Relaxed structures: In2Ga3As4Sb

In In2Ga3As4Sb, a fraction x of the Ga atoms was replaced by Al. Every composition used one cell of 10 atoms with 3 of these sites, and the atoms and the lattice relaxed.

In2Ga3As4Sb (Imm2), relaxed in PBEsol (VASP):
{"group": "Imm2", "cell": {"a": 4.187, "b": 20.949, "c": 5.926}, "sites": [["As", "4d", 0, 0.1973, 0.774], ["As", "4d", 0, 0.4032, 0.7343], ["Ga", "2b", 0, 0.5, 0.9691], ["Ga", "4d", 0, 0.1006, 0.005], ["In", "4d", 0, 0.3041, 0.0094], ["Sb", "2a", 0, 0, 0.7354]]}

In2Ga3As4Sb (Imm2), relaxed in r2SCAN (VASP):
{"group": "Imm2", "cell": {"a": 4.196, "b": 20.996, "c": 5.942}, "sites": [["As", "4d", 0, 0.1971, 0.7743], ["As", "4d", 0, 0.4032, 0.7343], ["Ga", "2b", 0, 0.5, 0.9688], ["Ga", "4d", 0, 0.1006, 0.0048], ["In", "4d", 0, 0.304, 0.0097], ["Sb", "2a", 0, 0, 0.735]]}

In2AlGa2As4Sb (Cm), relaxed in HSE06 (VASP) (doubtful: two programs disagree under PBEsol):
{"group": "Cm", "cell": {"a": 21.834, "b": 4.197, "c": 5.943, "beta": 105.77}, "sites": [["Al", "2a", 0.1013, 0, 0.1083], ["As", "2a", 0.097, 0.5, 0.3312], ["As", "2a", 0.1972, 0, 0.971], ["As", "2a", 0.3025, 0.5, 0.5754], ["As", "2a", 0.4029, 0, 0.1372], ["Ga", "2a", 0.3992, 0.5, 0.9031], ["Ga", "2a", 0.4997, 0, 0.4693], ["In", "2a", 0.196, 0.5, 0.7056], ["In", "2a", 0.304, 0, 0.313], ["Sb", "2a", 0.0002, 0, 0.7361]]}

In2AlGa2As4Sb (Cm), relaxed in PBEsol (VASP) (doubtful: two programs disagree under PBEsol):
{"group": "Cm", "cell": {"a": 21.781, "b": 4.192, "c": 5.924, "beta": 105.77}, "sites": [["Al", "2a", 0.1013, 0, 0.1089], ["As", "2a", 0.0967, 0.5, 0.3315], ["As", "2a", 0.1975, 0, 0.9717], ["As", "2a", 0.3025, 0.5, 0.5757], ["As", "2a", 0.4031, 0, 0.1361], ["Ga", "2a", 0.3992, 0.5, 0.9031], ["Ga", "2a", 0.4995, 0, 0.4692], ["In", "2a", 0.196, 0.5, 0.7055], ["In", "2a", 0.3044, 0, 0.3133], ["Sb", "2a", 0.4999, 0.5, 0.7351]]}

In2AlGa2As4Sb (Cm), relaxed in r2SCAN (VASP) (doubtful: two programs disagree under PBEsol):
{"group": "Cm", "cell": {"a": 21.829, "b": 4.198, "c": 5.94, "beta": 105.78}, "sites": [["Al", "2a", 0.1013, 0, 0.1089], ["As", "2a", 0.0967, 0.5, 0.3306], ["As", "2a", 0.1971, 0, 0.9718], ["As", "2a", 0.3027, 0.5, 0.5763], ["As", "2a", 0.4031, 0, 0.1365], ["Ga", "2a", 0.3993, 0.5, 0.903], ["Ga", "2a", 0.4995, 0, 0.4689], ["In", "2a", 0.196, 0.5, 0.7056], ["In", "2a", 0.3042, 0, 0.3131], ["Sb", "2a", 0.0001, 0, 0.7354]]}

In2Al2GaAs4Sb (Imm2), relaxed in PBEsol (VASP):
{"group": "Imm2", "cell": {"a": 4.196, "b": 20.98, "c": 5.924}, "sites": [["Al", "4d", 0, 0.1014, 0.9936], ["As", "4d", 0, 0.1977, 0.2265], ["As", "4d", 0, 0.4033, 0.2665], ["Ga", "2b", 0, 0.5, 0.03], ["In", "4d", 0, 0.3043, 0.991], ["Sb", "2a", 0, 0, 0.2648]]}

In2Al2GaAs4Sb (Imm2), relaxed in r2SCAN (VASP):
{"group": "Imm2", "cell": {"a": 4.198, "b": 21.015, "c": 5.938}, "sites": [["Al", "4d", 0, 0.1014, 0.9936], ["As", "4d", 0, 0.1973, 0.2258], ["As", "4d", 0, 0.4033, 0.2672], ["Ga", "2b", 0, 0.5, 0.0303], ["In", "4d", 0, 0.3043, 0.9911], ["Sb", "2a", 0, 0, 0.2644]]}

In2Al3As4Sb (Imm2), relaxed in PBEsol (VASP):
{"group": "Imm2", "cell": {"a": 4.201, "b": 20.971, "c": 5.94}, "sites": [["Al", "2b", 0, 0.5, 0.0321], ["Al", "4d", 0, 0.1016, 0.9935], ["As", "4d", 0, 0.1977, 0.227], ["As", "4d", 0, 0.4028, 0.2667], ["In", "4d", 0, 0.3041, 0.9904], ["Sb", "2a", 0, 0, 0.2627]]}
